Crystal record: Li6SbAs (Amm2)

This crystal was modelled from Cu3P (P-3m1) by replacing Cu by Li, then replacing P by Sb, then replacing 50% of the Sb by As in an ordered pattern.

We optimised the atoms and lattice with plane-wave PBEsol in GPAW, keeping the symmetry. We then ran the hybrid PBE0 (VASP) on the result. For comparison we relaxed it with the machine-learned potential MACE-MPA-0.

Computing times, on virtual CPUs of a shared server
Method | k-points | One run
PBEsol (GPAW) | 3×3×3 | 4.8 min on 2 CPUs
r2SCAN (VASP) | 3×3×3 | not given
PBE0 (VASP) | 2×2×2 | not given
MACE-MPA-0 | n/a | under 1 s on 1 CPU
One run is the wall time to compute the 24-atom cell from scratch, at fixed geometry with those k-points, plus any analysis of its bands, orbitals and charges, which differs between methods.

data_Li6SbAs
_symmetry_space_group_name_H-M 'Amm2'
_symmetry_Int_Tables_number 38
_cell_length_a 8.04
_cell_length_b 13.54
_cell_length_c 7.805
_cell_angle_alpha 90
_cell_angle_beta 90
_cell_angle_gamma 90
loop_
_atom_site_label
_atom_site_fract_x
_atom_site_fract_y
_atom_site_fract_z
Sb1 0.5 0 0.3341
As1 0.5 0.3336 0.3331
Sb2 0 0.167 0.1663
As2 0 0 0.667
Li1 0.341 0.1686 0.1646
Li2 0.332 0 0.6698
Li3 0.1604 0 0.3381
Li4 0.1702 0.3351 0.3315
Li5 0.5 0 0.9875
Li6 0.5 0.3277 0.0059
Li7 0 0 0.9865
Li8 0 0.3397 0.007

Property | Method and value
Band gap (eV) | PBEsol gives 0.47, PBE0 gives 1.73
Formation energy (eV/atom) | PBEsol gives −0.659, MACE-MPA-0 gives −0.656
Volume per atom (Å³) | PBEsol gives 17.70, MACE-MPA-0 gives 18.00
Bulk modulus (GPa) | MACE-MPA-0 gives 34
Harmonic-mean electron mass (m_e) | PBEsol gives 0.276

In PBEsol the gap is direct in this ordered cell; the valence edge is mainly Sb p and As p; the conduction edge is mainly Li p.

At 0 K, MACE-MPA-0 finds no imaginary vibration at the zone centre. Its PBEsol energy of mixing from Li3Sb and Li3As in the P63/mmc structure is +10 meV/atom.